Relaxed structures: ZrTiO4

One point defect at a time was put into ZrTiO4: Zr-on-Ti antisite; Zr vacancy; Ti-on-Zr antisite. The perfect cell has 24 atoms. Its lattice was held, and the atoms relaxed.

ZrTiO4 (Pnc2), relaxed in PBE (Quantum ESPRESSO):
{"group": "Pnc2", "cell": {"a": 5.068, "b": 4.824, "c": 5.72}, "sites": [["O", "4c", 0.1638, 0.2446, 0.6148], ["O", "4c", 0.3163, 0.7094, 0.8876], ["Ti", "2a", 0, 0, 0.3113], ["Zr", "2b", 0.5, 0, 0.6838]]}

A neutral Zr-on-Ti antisite in ZrTiO4 (Pnc2), 24-atom cell, relaxed in PBE (Quantum ESPRESSO) (doubtful: the result may have an error that comes from the set-up or the analysis):
24
Lattice="-5.0682 4.8237 0 5.0682 4.8237 0 0 4.8237 -5.7196" pbc="T T T"
O -1.597 5.871 -5.069
O -3.503 8.625 -5.118
O 1.597 8.601 -5.069
O -1.565 10.67 -5.118
Ti -0.026 4.844 -4.65
Ti 0.026 9.627 -4.65
Zr -2.609 7.222 -3.944
Zr 2.609 7.249 -3.944
O 0.887 6.053 -3.517
O -0.887 8.418 -3.517
O 4.282 8.425 -3.498
O 0.786 10.87 -3.498
O -1.685 6.168 -2.284
O 1.685 8.303 -2.284
O 1.602 3.415 -2.216
O 3.466 6.233 -2.216
Ti 0 2.412 -1.765
Zr 0 7.236 -1.81
Zr 2.534 4.824 -1.062
Zr -2.534 4.824 -1.037
O -0.828 3.643 -0.647
O -4.241 6.005 -0.647
O 0.891 5.943 -0.536
O -0.891 8.528 -0.536

A neutral Zr vacancy in ZrTiO4 (Pnc2), 24-atom cell, spin-polarized, relaxed in PBE (Quantum ESPRESSO):
23
Lattice="-5.0682 4.8237 0 5.0682 4.8237 0 0 4.8237 -5.7196" pbc="T T T"
O -1.57 5.896 -5.063
O 1.57 8.575 -5.063
O -3.432 8.71 -5.073
O -1.636 10.584 -5.073
Ti -0.111 4.896 -4.697
Ti 0.111 9.575 -4.697
Zr 2.523 7.211 -3.946
Zr -2.523 7.26 -3.946
O 0.8 6.098 -3.488
O -0.8 8.373 -3.488
O 4.203 8.502 -3.49
O 0.865 10.792 -3.49
O 1.437 3.44 -2.359
O 3.631 6.208 -2.359
O -1.719 6.334 -2.186
O 1.719 8.137 -2.186
Ti 0 7.236 -1.937
Ti 0 2.412 -1.705
Zr -2.534 4.824 -1.077
O -0.881 3.619 -0.603
O -4.187 6.028 -0.603
O 0.498 6.083 -0.529
O -0.498 8.388 -0.529

A neutral Ti-on-Zr antisite in ZrTiO4 (Pnc2), 24-atom cell, relaxed in PBE (Quantum ESPRESSO):
24
Lattice="-5.0682 4.8237 0 5.0682 4.8237 0 0 4.8237 -5.7196" pbc="T T T"
O -3.489 8.636 -5.078
O 1.656 8.65 -5.087
O 3.412 10.645 -5.087
O -1.579 10.659 -5.078
Ti -0.063 4.812 -4.66
Ti 0.063 9.659 -4.66
Zr 2.501 7.196 -3.9
Zr -2.501 7.275 -3.9
O 0.771 6.067 -3.564
O -0.771 8.404 -3.564
O 4.232 8.369 -3.507
O 0.836 10.926 -3.507
O -1.608 6.24 -2.207
O 1.608 8.231 -2.207
O 1.667 3.527 -2.132
O 3.402 6.12 -2.132
Ti 0 2.412 -1.793
Ti 0 7.236 -1.76
Zr -2.534 4.824 -1.037
Ti 2.534 4.824 -1.022
O -0.832 3.629 -0.674
O 0.886 5.949 -0.703
O -4.236 6.019 -0.674
O -0.886 8.522 -0.703
